Relaxed structures: Mg2HgZnTe4

In Mg2HgZnTe4, a fraction x of the Te atoms was replaced by Se. Every composition used one cell of 8 atoms with 4 of these sites, and the atoms and the lattice relaxed.

Mg2HgZnTe4 (Pmm2), relaxed in LDA (our DFT code):
{"group": "Pmm2", "cell": {"a": 4.446, "b": 8.896, "c": 6.29}, "sites": [["Hg", "1c", 0.5, 0, 0.4979], ["Mg", "2g", 0, 0.2587, 0.9997], ["Te", "1a", 0, 0, 0.7637], ["Te", "1b", 0, 0.5, 0.7255], ["Te", "2h", 0.5, 0.263, 0.2565], ["Zn", "1d", 0.5, 0.5, 0.5004]]}

Mg2HgZnTe4 (Pmm2), relaxed in mBEEF (VASP):
{"group": "Pmm2", "cell": {"a": 4.509, "b": 9.012, "c": 6.425}, "sites": [["Hg", "1c", 0.5, 0, 0.4988], ["Mg", "2g", 0, 0.2567, 0], ["Te", "1a", 0, 0, 0.7609], ["Te", "1b", 0, 0.5, 0.7314], ["Te", "2h", 0.5, 0.2606, 0.2545], ["Zn", "1d", 0.5, 0.5, 0.4999]]}

Mg2HgZnTe3Se (Pm), relaxed in r2SCAN (our DFT code):
{"group": "Pm", "cell": {"a": 6.254, "b": 4.453, "c": 8.909, "beta": 90.17}, "sites": [["Hg", "1b", 0.491, 0.5, 0.007], ["Mg", "1a", 0.0341, 0, 0.2626], ["Mg", "1a", 0.9873, 0, 0.7429], ["Se", "1b", 0.2507, 0.5, 0.2645], ["Te", "1a", 0.7265, 0, 0.4906], ["Te", "1a", 0.7677, 0, 0.0112], ["Te", "1b", 0.2518, 0.5, 0.7353], ["Zn", "1b", 0.4909, 0.5, 0.4859]]}

Mg2HgZnTe3Se (Pm), relaxed in PBEsol (VASP):
{"group": "Pm", "cell": {"a": 6.224, "b": 4.435, "c": 8.842, "beta": 90.15}, "sites": [["Hg", "1b", 0.4916, 0.5, 0.0071], ["Mg", "1a", 0.035, 0, 0.2629], ["Mg", "1a", 0.9869, 0, 0.7428], ["Se", "1b", 0.2523, 0.5, 0.2637], ["Te", "1a", 0.7245, 0, 0.4901], ["Te", "1a", 0.7656, 0, 0.0117], ["Te", "1b", 0.253, 0.5, 0.7355], ["Zn", "1b", 0.4911, 0.5, 0.4863]]}

Mg2HgZnTe3Se (Pm), relaxed in LDA (our DFT code):
{"group": "Pm", "cell": {"a": 6.15, "b": 4.382, "c": 8.731, "beta": 90.13}, "sites": [["Hg", "1b", 0.4906, 0.5, 0.0078], ["Mg", "1a", 0.0351, 0, 0.2624], ["Mg", "1a", 0.9869, 0, 0.7426], ["Se", "1b", 0.253, 0.5, 0.2639], ["Te", "1a", 0.7242, 0, 0.4897], ["Te", "1a", 0.7651, 0, 0.0116], ["Te", "1b", 0.2535, 0.5, 0.7355], ["Zn", "1b", 0.4916, 0.5, 0.4865]]}

Mg2HgZnTe2Se2 (Pmm2), relaxed in PBEsol (VASP):
{"group": "Pmm2", "cell": {"a": 4.327, "b": 8.764, "c": 6.097}, "sites": [["Hg", "1c", 0.5, 0, 0.5096], ["Mg", "2g", 0, 0.257, 0.9756], ["Se", "1a", 0, 0, 0.7722], ["Se", "1b", 0, 0.5, 0.7326], ["Te", "2h", 0.5, 0.2641, 0.2575], ["Zn", "1d", 0.5, 0.5, 0.5194]]}

Mg2HgZnTe2Se2 (Pmm2), relaxed in LDA (our DFT code):
{"group": "Pmm2", "cell": {"a": 4.27, "b": 8.666, "c": 6.024}, "sites": [["Hg", "1c", 0.5, 0, 0.5103], ["Mg", "2g", 0, 0.2571, 0.9754], ["Se", "1a", 0, 0, 0.772], ["Se", "1b", 0, 0.5, 0.7317], ["Te", "2h", 0.5, 0.2641, 0.258], ["Zn", "1d", 0.5, 0.5, 0.5193]]}

Mg2HgZnTe2Se2 (Pmm2), relaxed in mBEEF (VASP):
{"group": "Pmm2", "cell": {"a": 4.373, "b": 8.766, "c": 6.126}, "sites": [["Hg", "1c", 0.5, 0, 0.5071], ["Mg", "2g", 0, 0.2555, 0.9777], ["Se", "1a", 0, 0, 0.7721], ["Se", "1b", 0, 0.5, 0.7379], ["Te", "2h", 0.5, 0.262, 0.2556], ["Zn", "1d", 0.5, 0.5, 0.5163]]}

Mg2HgZnTeSe3 (Pmm2), relaxed in PBEsol (VASP):
{"group": "Pmm2", "cell": {"a": 4.292, "b": 8.506, "c": 6.003}, "sites": [["Hg", "1c", 0.5, 0, 0.506], ["Mg", "2g", 0, 0.2455, 0.0126], ["Se", "1a", 0, 0, 0.7683], ["Se", "2h", 0.5, 0.258, 0.2494], ["Te", "1b", 0, 0.5, 0.7254], ["Zn", "1d", 0.5, 0.5, 0.4761]]}

Mg2HgZnTeSe3 (Pmm2), relaxed in LDA (our DFT code):
{"group": "Pmm2", "cell": {"a": 4.241, "b": 8.399, "c": 5.932}, "sites": [["Hg", "1c", 0.5, 0, 0.5056], ["Mg", "2g", 0, 0.2454, 0.0127], ["Se", "1a", 0, 0, 0.7673], ["Se", "2h", 0.5, 0.258, 0.2501], ["Te", "1b", 0, 0.5, 0.7251], ["Zn", "1d", 0.5, 0.5, 0.4764]]}

Mg2HgZnTeSe3 (Pmm2), relaxed in mBEEF (VASP):
{"group": "Pmm2", "cell": {"a": 4.317, "b": 8.567, "c": 6.025}, "sites": [["Hg", "1c", 0.5, 0, 0.5046], ["Mg", "2g", 0, 0.244, 0.012], ["Se", "1a", 0, 0, 0.7688], ["Se", "2h", 0.5, 0.2571, 0.2464], ["Te", "1b", 0, 0.5, 0.7303], ["Zn", "1d", 0.5, 0.5, 0.4796]]}

Mg2HgZnSe4 (Pmm2), relaxed in PBEsol (VASP):
{"group": "Pmm2", "cell": {"a": 4.182, "b": 8.397, "c": 5.878}, "sites": [["Hg", "1c", 0.5, 0, 0.4951], ["Mg", "2g", 0, 0.2595, 0.9994], ["Se", "1a", 0, 0, 0.7731], ["Se", "1b", 0, 0.5, 0.7281], ["Se", "2h", 0.5, 0.2663, 0.2517], ["Zn", "1d", 0.5, 0.5, 0.5014]]}

Mg2HgZnSe4 (Pmm2), relaxed in LDA (our DFT code):
{"group": "Pmm2", "cell": {"a": 4.13, "b": 8.297, "c": 5.808}, "sites": [["Hg", "1c", 0.5, 0, 0.4945], ["Mg", "2g", 0, 0.2594, 0.9994], ["Se", "1a", 0, 0, 0.7724], ["Se", "1b", 0, 0.5, 0.7276], ["Se", "2h", 0.5, 0.2664, 0.2525], ["Zn", "1d", 0.5, 0.5, 0.5017]]}

Mg2HgZnSe4 (Pmm2), relaxed in mBEEF (VASP):
{"group": "Pmm2", "cell": {"a": 4.193, "b": 8.416, "c": 5.927}, "sites": [["Hg", "1c", 0.5, 0, 0.4932], ["Mg", "2g", 0, 0.2575, 0.9994], ["Se", "1a", 0, 0, 0.7717], ["Se", "1b", 0, 0.5, 0.735], ["Se", "2h", 0.5, 0.2654, 0.2486], ["Zn", "1d", 0.5, 0.5, 0.504]]}
